Relaxed structures: TaWS3Se

The amount of Sb in TaWS3Se was varied, by putting it in place of one Ta atom in cells of 36 and 24 atoms. In each cell the atoms and the lattice relaxed.

TaWS3Se (Cm), relaxed in r2SCAN+D3(BJ) (our DFT code):
{"group": "Cm", "cell": {"a": 12.519, "b": 3.282, "c": 5.691, "beta": 98.77}, "sites": [["S", "2a", 0.1197, 0, 0.3775], ["S", "2a", 0.3724, 0.5, 0.2958], ["S", "2a", 0.3741, 0, 0.7865], ["Se", "2a", 0.1349, 0.5, 0.8747], ["Ta", "2a", 0.4963, 0.5, 0.9992], ["W", "2a", 0.4965, 0, 0.4976]]}

TaWS3Se (Cm), relaxed in rVV10 (our DFT code):
{"group": "Cm", "cell": {"a": 12.606, "b": 3.328, "c": 5.77, "beta": 98.86}, "sites": [["S", "2a", 0.1209, 0, 0.378], ["S", "2a", 0.3708, 0.5, 0.2952], ["S", "2a", 0.3732, 0, 0.7859], ["Se", "2a", 0.1365, 0.5, 0.8754], ["Ta", "2a", 0.4961, 0.5, 0.0004], ["W", "2a", 0.4964, 0, 0.4965]]}

TaWS3Se (Cm), relaxed in vdW-DF3-opt1 (Quantum ESPRESSO):
{"group": "Cm", "cell": {"a": 12.39, "b": 3.271, "c": 5.673, "beta": 98.85}, "sites": [["S", "2a", 0.1224, 0, 0.3785], ["S", "2a", 0.3697, 0.5, 0.2946], ["S", "2a", 0.3716, 0, 0.7856], ["Se", "2a", 0.1375, 0.5, 0.8756], ["Ta", "2a", 0.4962, 0.5, 0.0002], ["W", "2a", 0.4965, 0, 0.4969]]}

TaWS3Se (Cm), relaxed in r2SCAN+D3(BJ)-ATM (our DFT code):
{"group": "Cm", "cell": {"a": 12.632, "b": 3.287, "c": 5.699, "beta": 98.71}, "sites": [["S", "2a", 0.1185, 0, 0.3772], ["S", "2a", 0.3736, 0.5, 0.2962], ["S", "2a", 0.3753, 0, 0.787], ["Se", "2a", 0.1338, 0.5, 0.8742], ["Ta", "2a", 0.4963, 0.5, 0.9991], ["W", "2a", 0.4965, 0, 0.4976]]}

TaWS3Se (Cm), relaxed in HSE06+D3(BJ) (our DFT code):
{"group": "Cm", "cell": {"a": 12.026, "b": 3.233, "c": 5.609, "beta": 99.1}, "sites": [["S", "2a", 0.1321, 0.5, 0.216], ["S", "2a", 0.1322, 0, 0.7063], ["S", "2a", 0.3754, 0.5, 0.6203], ["Se", "2a", 0.3592, 0, 0.1226], ["Ta", "2a", 0.0037, 0, 0.0031], ["W", "2a", 0.0035, 0.5, 0.5003]]}

Sb substituting for Ta in TaWS3Se (Cm), 16.7% Sb, relaxed in r2SCAN+D3(BJ) (our DFT code):
36
Lattice="5.4649 4.9439 5.5985 -5.4649 4.9439 -5.5985 -7.1031 -4.9439 5.7829" pbc="T T T"
S -4.279 4.91 -3.474
W -5.926 3.328 -2.64
S -1.4 4.835 -1.304
S -1.4 8.349 -1.304
S -1.459 1.648 -1.235
S -7.711 3.294 -1.046
Se -4.473 3.299 -0.573
Ta -0.048 0.11 -0.015
Ta -0.048 3.186 -0.015
Sb -0.072 6.592 0.01
Ta -6.322 1.648 0.109
S -1.828 -0.035 1.708
S -1.828 3.331 1.708
S -8.106 1.648 1.827
S -1.865 6.592 1.874
S 1.186 3.33 2.125
S -5.065 -1.709 2.189
S -5.065 5.005 2.189
S -5.116 1.648 2.26
S 1.16 6.592 2.296
W -6.72 -0.103 2.825
W -0.433 1.648 2.786
W -6.72 3.399 2.825
W -0.461 4.911 2.959
S -2.191 1.648 4.462
S -2.246 4.946 4.552
Se 0.974 1.648 4.919
Se -5.259 -3.296 5.039
Se -5.324 -0.101 4.959
Se -5.324 3.397 4.959
Se 0.992 4.941 5.025
Ta -0.858 0.003 5.692
Ta -0.858 3.293 5.692
S -2.674 0.062 7.344
S -2.674 3.234 7.344
W -1.269 1.648 8.52

Sb substituting for Ta in TaWS3Se (Cm), 16.7% Sb, relaxed in rVV10 (our DFT code):
36
Lattice="5.4779 5.0235 5.6786 -5.4779 5.0235 -5.6786 -7.1484 -5.0235 5.8933" pbc="T T T"
S -4.276 4.987 -3.522
W -5.948 3.38 -2.667
S -1.473 1.675 -1.26
S -1.426 4.885 -1.347
S -1.426 8.511 -1.347
S -7.755 3.353 -1.041
Se -4.471 3.354 -0.56
Ta -0.05 0.107 -0.018
Ta -0.05 3.242 -0.018
Sb -0.091 6.698 0.021
Ta -6.355 1.675 0.129
S -1.854 -0.036 1.735
S -1.854 3.385 1.735
S -8.166 1.675 1.87
S -1.915 6.698 1.954
S -5.081 -1.737 2.234
S 1.202 3.385 2.156
S -5.081 5.086 2.234
S -5.136 1.675 2.313
S 1.174 6.698 2.366
W -0.437 1.675 2.833
W -6.763 -0.106 2.887
W -6.763 3.455 2.887
W -0.47 4.992 3.012
S -2.219 1.675 4.53
S -2.277 5.02 4.637
Se -5.333 -0.115 5.045
Se 1.001 1.675 4.999
Se -5.333 3.464 5.045
Se -5.273 -3.349 5.133
Se 1.007 5.018 5.119
Ta -0.871 0.01 5.784
Ta -0.871 3.339 5.784
S -2.718 0.066 7.456
S -2.718 3.283 7.456
W -1.294 1.675 8.652

Sb substituting for Ta in TaWS3Se (Cm), 16.7% Sb, relaxed in vdW-DF3-opt1 (Quantum ESPRESSO):
36
Lattice="5.3977 4.9334 5.5789 -5.3977 4.9334 -5.5789 -7.033 -4.9334 5.7794" pbc="T T T"
S -4.194 4.903 -3.458
W -5.856 3.329 -2.629
S -1.42 4.802 -1.319
S -1.42 8.354 -1.319
S -1.468 1.644 -1.237
S -7.653 3.291 -1.036
Se -4.392 3.294 -0.559
Ta -0.048 0.103 -0.012
Ta -0.048 3.186 -0.012
Sb -0.092 6.578 0.014
Ta -6.255 1.644 0.118
S -1.838 -0.028 1.701
S -1.838 3.317 1.701
S -8.05 1.644 1.823
S -1.888 6.578 1.901
S 1.203 3.319 2.12
S -4.983 -1.703 2.195
S -4.983 4.992 2.195
S -5.032 1.644 2.261
S 1.17 6.578 2.311
W -6.651 -0.093 2.826
W -0.428 1.644 2.785
W -6.651 3.382 2.826
W -0.458 4.894 2.95
S -2.199 1.644 4.452
S -2.256 4.931 4.543
Se 0.994 1.644 4.916
Se -5.178 -3.289 5.036
Se -5.239 -0.11 4.954
Se -5.239 3.399 4.954
Se 1.006 4.928 5.02
Ta -0.853 0.007 5.682
Ta -0.853 3.282 5.682
S -2.682 0.061 7.323
S -2.682 3.228 7.323
W -1.266 1.644 8.5

Sb substituting for Ta in TaWS3Se (Cm), 16.7% Sb, relaxed in r2SCAN+D3(BJ)-ATM (our DFT code):
36
Lattice="5.522 4.951 5.612 -5.522 4.951 -5.612 -7.1617 -4.951 5.7816" pbc="T T T"
S -4.338 4.918 -3.485
W -5.984 3.333 -2.65
S -1.399 4.843 -1.304
S -1.399 8.359 -1.304
S -1.459 1.65 -1.236
S -7.768 3.297 -1.054
Se -4.53 3.304 -0.581
Ta -0.049 0.11 -0.016
Ta -0.049 3.191 -0.016
Sb -0.067 6.601 0.015
Ta -6.38 1.65 0.102
S -1.829 -0.035 1.709
S -1.829 3.336 1.709
S -8.164 1.65 1.822
S -1.867 6.601 1.879
S 1.184 3.334 2.127
S -5.125 -1.712 2.181
S -5.125 5.013 2.181
S -5.176 1.65 2.256
S 1.161 6.601 2.302
W -6.779 -0.104 2.822
W -0.435 1.65 2.789
W -6.779 3.405 2.822
W -0.462 4.919 2.962
S -2.194 1.65 4.466
S -2.246 4.955 4.558
Se 0.973 1.65 4.922
Se -5.317 -3.301 5.036
Se -5.38 -0.105 4.956
Se -5.38 3.405 4.956
Se 0.992 4.948 5.031
Ta -0.859 0.002 5.694
Ta -0.859 3.299 5.694
S -2.674 0.062 7.351
S -2.674 3.239 7.351
W -1.271 1.65 8.529

Sb substituting for Ta in TaWS3Se (Cm), 16.7% Sb, relaxed in HSE06+D3(BJ) (our DFT code):
36
Lattice="5.2316 4.8714 5.4833 -5.2316 4.8714 -5.4833 -6.8345 -4.8714 5.6977" pbc="T T T"
S -4.036 4.84 -3.391
W -5.681 3.286 -2.581
S -1.405 4.767 -1.283
S -1.405 8.223 -1.283
S -1.474 1.624 -1.218
S -7.466 3.248 -1.019
Se -4.231 3.251 -0.547
Ta -0.047 0.11 -0.016
Ta -0.047 3.138 -0.016
Sb -0.083 6.495 -0.007
Ta -6.07 1.624 0.115
S -1.82 -0.029 1.68
S -1.82 3.277 1.68
S -7.845 1.624 1.819
S -1.842 6.495 1.807
S 1.196 3.279 2.093
S -4.792 -1.686 2.18
S -4.853 1.624 2.244
S -4.792 4.933 2.18
S 1.162 6.495 2.222
W -0.42 1.624 2.735
W -6.453 -0.107 2.782
W -6.453 3.354 2.782
W -0.449 4.833 2.902
S -2.186 1.624 4.384
S -2.234 4.871 4.464
Se 0.991 1.624 4.844
Se -5.069 -0.093 4.899
Se -5.069 3.34 4.899
Se 1 4.868 4.936
Se -4.993 -3.248 4.976
Ta -0.838 0.007 5.609
Ta -0.838 3.241 5.609
S -2.658 0.063 7.22
S -2.658 3.184 7.22
W -1.239 1.624 8.378

Sb substituting for Ta in TaWS3Se (Cm), 25% Sb, relaxed in r2SCAN+D3(BJ) (our DFT code):
24
Lattice="5.4874 1.6423 5.6281 -6.3267 4.9256 0.1088 -0.8382 -6.5657 5.7345" pbc="T T T"
S -1.882 0.004 1.892
S -5.139 1.754 2.229
S 1.165 -0.001 2.316
W -0.473 -1.635 2.999
W -0.47 1.637 2.999
S -2.228 4.842 4.383
S -2.305 -1.608 4.579
S -2.305 1.613 4.58
Se -5.376 0.078 4.982
Se 1.01 -1.622 5.077
Se 1.018 1.624 5.079
Sb 5.414 1.64 5.63
Ta -0.881 -3.184 5.69
Ta -0.874 3.186 5.694
Ta -0.88 0.003 5.799
S 3.66 -1.521 7.312
S -2.669 -3.4 7.419
S -2.682 0 7.446
S 0.35 -3.391 7.849
S 0.35 0.003 7.893
W -1.276 -1.723 8.477
W -1.279 1.725 8.478
S 3.252 -3.202 10.01
Se 0.118 -1.717 10.607

Sb substituting for Ta in TaWS3Se (Cm), 25% Sb, relaxed in rVV10 (our DFT code):
24
Lattice="5.4851 1.67 5.7155 -6.3376 5.0142 0.1221 -0.8488 -6.6822 5.836" pbc="T T T"
S -1.93 0.004 1.968
S -5.132 1.793 2.272
S 1.18 -0.001 2.38
W -0.479 -1.655 3.055
W -0.475 1.659 3.054
S -2.267 4.895 4.432
S -2.327 -1.638 4.672
S -2.326 1.641 4.672
Se -5.36 0.093 5.065
Se 1.025 -1.652 5.172
Se 1.038 1.654 5.173
Sb 5.386 1.667 5.727
Ta -0.894 -3.255 5.795
Ta -0.885 3.255 5.799
Ta -0.888 0.003 5.896
S 3.634 -1.539 7.42
S -2.706 -3.471 7.542
S -2.713 -0.001 7.581
S 0.356 -3.459 7.977
S 0.346 0.002 8.034
W -1.294 -1.764 8.628
W -1.299 1.765 8.629
S 3.212 -3.229 10.146
Se 0.134 -1.759 10.778

Sb substituting for Ta in TaWS3Se (Cm), 25% Sb, relaxed in vdW-DF3-opt1 (Quantum ESPRESSO):
24
Lattice="5.4102 1.6376 5.6161 -6.2468 4.9186 0.1154 -0.8322 -6.5544 5.7301" pbc="T T T"
S -1.907 0.003 1.922
S -5.039 1.748 2.233
S 1.177 -0.001 2.328
W -0.466 -1.635 2.994
W -0.463 1.638 2.994
S -2.246 4.807 4.359
S -2.304 -1.608 4.577
S -2.305 1.61 4.579
Se -5.277 0.084 4.981
Se 1.024 -1.623 5.073
Se 1.035 1.625 5.075
Sb 5.305 1.635 5.632
Ta -0.875 -3.193 5.697
Ta -0.869 3.193 5.7
Ta -0.869 0.003 5.782
S 3.574 -1.522 7.292
S -2.673 -3.393 7.407
S -2.68 0 7.434
S 0.375 -3.381 7.84
S 0.367 0.003 7.885
W -1.267 -1.715 8.47
W -1.272 1.716 8.472
S 3.159 -3.172 9.974
Se 0.14 -1.717 10.594

Sb substituting for Ta in TaWS3Se (Cm), 25% Sb, relaxed in r2SCAN+D3(BJ)-ATM (our DFT code):
24
Lattice="5.5442 1.6439 5.643 -6.3848 4.9327 0.1011 -0.8391 -6.5755 5.7432" pbc="T T T"
S -1.884 0.003 1.896
S -5.198 1.757 2.223
S 1.164 -0.001 2.322
W -0.475 -1.636 3.002
W -0.471 1.638 3.002
S -2.228 4.849 4.388
S -2.304 -1.612 4.587
S -2.304 1.615 4.587
Se -5.433 0.08 4.978
Se 1.008 -1.625 5.084
Se 1.014 1.627 5.085
Sb 5.472 1.642 5.647
Ta -0.882 -3.191 5.7
Ta -0.877 3.191 5.703
Ta -0.882 0.002 5.807
S 3.715 -1.524 7.329
S -2.671 -3.406 7.429
S -2.683 0 7.458
S 0.348 -3.399 7.86
S 0.347 0.001 7.905
W -1.278 -1.728 8.488
W -1.28 1.728 8.49
S 3.31 -3.207 10.03
Se 0.117 -1.722 10.619

Sb substituting for Ta in TaWS3Se (Cm), 25% Sb, relaxed in HSE06+D3(BJ) (our DFT code):
24
Lattice="5.2492 1.6132 5.5195 -6.0792 4.8448 0.1312 -0.8263 -6.4568 5.6499" pbc="T T T"
S -1.82 3.117 1.663
S -1.868 0.004 1.854
S -4.886 1.716 2.231
S 1.17 -0.004 2.265
W -0.461 -1.613 2.956
W -0.456 1.615 2.955
S -2.214 4.768 4.32
S -2.302 -1.579 4.498
S -2.304 1.584 4.497
Se 1.023 -1.594 5.003
Se -5.14 0.063 4.95
Se 1.034 1.595 5.005
Sb 5.159 1.612 5.517
Ta -0.868 -3.121 5.602
Ta -0.858 3.12 5.607
Ta -0.869 0.003 5.715
S 3.433 -1.502 7.183
S -2.673 -0.002 7.327
S 0.368 -3.327 7.74
S 0.376 0.003 7.776
W -1.256 -1.679 8.349
W -1.262 1.678 8.35
S 3.021 -3.155 9.84
Se 0.12 -1.674 10.467
